Relaxed structures: K4OI2

Biaxial strain was applied to K4OI2 in the (100) plane. Positive strain is tensile. Indices refer to the conventional cell of the ordered crystal (I4/mmm). The atoms and the rest of the lattice relaxed, so that the only stress is the imposed one.

K4OI2 (I4/mmm), relaxed in PBE (VASP):
{"group": "I4/mmm", "cell": {"a": 5.359, "c": 17.735}, "sites": [["I", "4e", 0, 0, 0.3528], ["K", "4c", 0, 0.5, 0], ["K", "4e", 0, 0, 0.1465], ["O", "2a", 0, 0, 0]]}

K4OI2 (I4/mmm), -2% biaxial strain in the (100) plane, relaxed in PBE (VASP):
{"group": "Immm", "cell": {"a": 5.252, "b": 5.414, "c": 17.38}, "sites": [["I", "4i", 0, 0, 0.3526], ["K", "2b", 0, 0.5, 0.5], ["K", "2d", 0, 0.5, 0], ["K", "4i", 0, 0, 0.1481], ["O", "2a", 0, 0, 0]]}

K4OI2 (I4/mmm), -1% biaxial strain in the (100) plane, relaxed in PBE (VASP):
{"group": "Immm", "cell": {"a": 5.306, "b": 5.386, "c": 17.557}, "sites": [["I", "4i", 0, 0, 0.3526], ["K", "2b", 0, 0.5, 0.5], ["K", "2d", 0, 0.5, 0], ["K", "4i", 0, 0, 0.1473], ["O", "2a", 0, 0, 0]]}

K4OI2 (I4/mmm), +1% biaxial strain in the (100) plane, relaxed in PBE (VASP):
{"group": "Immm", "cell": {"a": 5.335, "b": 5.413, "c": 17.912}, "sites": [["I", "4i", 0, 0, 0.353], ["K", "2b", 0, 0.5, 0.5], ["K", "2d", 0, 0.5, 0], ["K", "4i", 0, 0, 0.1456], ["O", "2a", 0, 0, 0]]}

K4OI2 (I4/mmm), +2% biaxial strain in the (100) plane, relaxed in PBE (VASP):
{"group": "Immm", "cell": {"a": 5.314, "b": 5.467, "c": 18.089}, "sites": [["I", "4i", 0, 0, 0.3535], ["K", "2b", 0, 0.5, 0.5], ["K", "2d", 0, 0.5, 0], ["K", "4i", 0, 0, 0.1446], ["O", "2a", 0, 0, 0]]}

K4OI2 (I4/mmm), +2% biaxial strain in the (100) plane, other dimensions held, relaxed in PBE (VASP):
{"group": "Immm", "cell": {"a": 5.359, "b": 5.467, "c": 18.089}, "sites": [["I", "4i", 0, 0, 0.3538], ["K", "2b", 0, 0.5, 0.5], ["K", "2d", 0, 0.5, 0], ["K", "4i", 0, 0, 0.1444], ["O", "2a", 0, 0, 0]]}
